Computed properties of RbKAu6S4 (Cm)

The starting structure is that of KCu3S2 (C2/m), with Cu replaced by Au and half of the K replaced by Rb in one ordered arrangement.

PBE: plane-wave DFT (VASP), gave the structure

Computing times, on virtual CPUs of a shared server
Method | k-points | One run
PBE (VASP) | 6×6×3 | 4.9 min on 2 CPUs
One run is the wall time to compute the 12-atom cell from scratch, at fixed geometry with those k-points, plus any analysis of its bands, orbitals and charges, which differs between methods.

A machine-learned potential finds that this structure, once disturbed, distorts and gains at least 18 meV per atom. The formation energy's elemental references include the S8 molecule. In PBE, the valence edge lies off the points of symmetry and was only roughly located, which at times puts the hole mass 10% or more off.

Monoclinic, Cm (No. 8), with a = 20.271 Å, b = 4.452 Å, c = 8.510 Å, β = 114.8°
S 2a (0.4658, 0, 0.687), 2a (0.2538, 0, 0.772), 2a (0.7502, 0, 0.239), 2a (0.5329, 0, 0.300)
K 2a (0.8718, 0, 0.079)
Rb 2a (0.1233, 0, 0.921)
Au 2a (0.3591, 0, 0.725), 2a (0.9516, 0, 0.593), 2a (0.6441, 0, 0.284), 2a (0.2802, 0, 0.330), 2a (0.7253, 0, 0.679), 2a (0.0419, 0, 0.391)

Property | PBE
Band gap (eV) | 1.31
Formation energy (eV/atom) | −0.333
Volume per atom (Å³) | 29.05
Harmonic-mean electron mass (m_e) | 0.373
Harmonic-mean hole mass (m_e) | 1.47

In PBE the gap is indirect; the valence edge is mainly Au d, S p and Au s. The machine-learned potential MACE-MPA-0 has no result, as it relaxes the parent to another structure.